Relaxed structures: MgCd2ZnTe4

In MgCd2ZnTe4, a fraction x of the Te atoms was replaced by Se. Every composition used one cell of 8 atoms with 4 of these sites, and the atoms and the lattice relaxed.

MgCd2ZnTe4 (I-4), relaxed in PBEsol (our DFT code):
{"group": "I-4", "cell": {"a": 6.365, "c": 12.749}, "sites": [["Cd", "2b", 0, 0, 0.5], ["Cd", "2d", 0, 0.5, 0.75], ["Mg", "2a", 0, 0, 0], ["Te", "8g", 0.2362, 0.7397, 0.1293], ["Zn", "2c", 0, 0.5, 0.25]]}

MgCd2ZnTe4 (I-4), relaxed in r2SCAN+D3(BJ) (our DFT code):
{"group": "I-4", "cell": {"a": 6.383, "c": 12.759}, "sites": [["Cd", "2b", 0, 0, 0.5], ["Cd", "2d", 0, 0.5, 0.75], ["Mg", "2a", 0, 0, 0], ["Te", "8g", 0.2344, 0.7408, 0.1288], ["Zn", "2c", 0, 0.5, 0.25]]}

MgCd2ZnTe4 (I-4), relaxed in PBE (CP2K):
{"group": "I-4", "cell": {"a": 6.51, "c": 13.005}, "sites": [["Cd", "2b", 0, 0, 0.5], ["Cd", "2d", 0, 0.5, 0.75], ["Mg", "2a", 0, 0, 0], ["Te", "8g", 0.2361, 0.7402, 0.1291], ["Zn", "2c", 0, 0.5, 0.25]]}

MgCd2ZnTe2Se2 (P1), relaxed in PBE (CP2K):
8
Lattice="-3.1738 3.137 6.2686 3.1114 -3.1498 6.2438 3.1731 3.1491 -6.275" pbc="T T T"
Te 1.648 1.459 -1.616
Mg 6.106 0.032 -0.031
Te 1.458 4.652 1.591
Cd 3.139 0.119 3.115
Zn 0.001 2.989 3.123
Se 1.501 1.66 4.632
Cd 0.102 0.016 6.256
Se 1.631 -1.527 7.868

MgCd2ZnTeSe3 (P1), relaxed in r2SCAN+D3(BJ) (our DFT code):
8
Lattice="-3.0565 3.044 6.0385 3.0137 -3.0196 6.005 3.0444 3.0076 -6.0263" pbc="T T T"
Te 1.565 1.382 -1.547
Se 1.396 4.484 1.545
Cd 2.962 0.073 2.957
Zn 0.057 2.973 2.955
Se 1.455 1.638 4.462
Cd 0.035 0.086 6.062
Mg 2.906 2.952 6.104
Se 1.61 -1.448 7.553

MgCd2ZnSe4 (I-4), relaxed in PBEsol (our DFT code):
{"group": "I-4", "cell": {"a": 5.931, "c": 11.852}, "sites": [["Cd", "2b", 0, 0, 0.5], ["Cd", "2d", 0, 0.5, 0.75], ["Mg", "2a", 0, 0, 0], ["Se", "8g", 0.2317, 0.741, 0.1288], ["Zn", "2c", 0, 0.5, 0.25]]}

MgCd2ZnSe4 (I-4), relaxed in r2SCAN+D3(BJ) (our DFT code):
{"group": "I-4", "cell": {"a": 5.941, "c": 11.833}, "sites": [["Cd", "2b", 0, 0, 0.5], ["Cd", "2d", 0, 0.5, 0.75], ["Mg", "2a", 0, 0, 0], ["Se", "8g", 0.2297, 0.7421, 0.1283], ["Zn", "2c", 0, 0.5, 0.25]]}

MgCd2ZnSe4 (I-4), relaxed in PBE (CP2K):
{"group": "I-4", "cell": {"a": 6.059, "c": 12.073}, "sites": [["Cd", "2b", 0, 0, 0.5], ["Cd", "2d", 0, 0.5, 0.75], ["Mg", "2a", 0, 0, 0], ["Se", "8g", 0.2316, 0.7415, 0.1286], ["Zn", "2c", 0, 0.5, 0.25]]}
